Relaxed structures: CoIn4

In CoIn4, every Co atom was replaced by Ni, Cu or Pt. Each began in the structure of CoIn4, and the atoms and the lattice relaxed within its symmetry.

CoIn4 (Pm-3m), relaxed in rev-vdW-DF2 (VASP):
{"group": "Pm-3m", "cell": {"a": 4.971}, "sites": [["Co", "1a", 0, 0, 0], ["In", "1b", 0.5, 0.5, 0.5], ["In", "3d", 0, 0, 0.5]]}

NiIn4 (Pm-3m), relaxed in rev-vdW-DF2 (VASP):
{"group": "Pm-3m", "cell": {"a": 4.983}, "sites": [["In", "1b", 0.5, 0.5, 0.5], ["In", "3d", 0, 0, 0.5], ["Ni", "1a", 0, 0, 0]]}

NiIn4 (Pm-3m), relaxed in r2SCAN-L (VASP):
{"group": "Pm-3m", "cell": {"a": 5.0}, "sites": [["In", "1b", 0.5, 0.5, 0.5], ["In", "3d", 0, 0, 0.5], ["Ni", "1a", 0, 0, 0]]}

CuIn4 (Pm-3m), unstable to distortion according to a learned potential, relaxed in rev-vdW-DF2 (VASP):
{"group": "Pm-3m", "cell": {"a": 5.102}, "sites": [["Cu", "1a", 0, 0, 0], ["In", "1b", 0.5, 0.5, 0.5], ["In", "3d", 0, 0, 0.5]]}

CuIn4 (Pm-3m), unstable to distortion according to a learned potential, relaxed in r2SCAN-L (VASP):
{"group": "Pm-3m", "cell": {"a": 5.12}, "sites": [["Cu", "1a", 0, 0, 0], ["In", "1b", 0.5, 0.5, 0.5], ["In", "3d", 0, 0, 0.5]]}

PtIn4 (Pm-3m), unstable to distortion according to a learned potential, relaxed in rev-vdW-DF2 (VASP):
{"group": "Pm-3m", "cell": {"a": 5.205}, "sites": [["In", "1b", 0.5, 0.5, 0.5], ["In", "3d", 0, 0, 0.5], ["Pt", "1a", 0, 0, 0]]}

PtIn4 (Pm-3m), unstable to distortion according to a learned potential, relaxed in r2SCAN-L (VASP):
{"group": "Pm-3m", "cell": {"a": 5.222}, "sites": [["In", "1b", 0.5, 0.5, 0.5], ["In", "3d", 0, 0, 0.5], ["Pt", "1a", 0, 0, 0]]}

PtIn4 (Pm-3m), held on the lattice of CoIn4, relaxed in rev-vdW-DF2 (VASP):
{"group": "Pm-3m", "cell": {"a": 4.971}, "sites": [["In", "1b", 0.5, 0.5, 0.5], ["In", "3d", 0, 0, 0.5], ["Pt", "1a", 0, 0, 0]]}

PtIn4 (Pm-3m), held on the lattice of CoIn4, relaxed in r2SCAN-L (VASP):
{"group": "Pm-3m", "cell": {"a": 4.989}, "sites": [["In", "1b", 0.5, 0.5, 0.5], ["In", "3d", 0, 0, 0.5], ["Pt", "1a", 0, 0, 0]]}
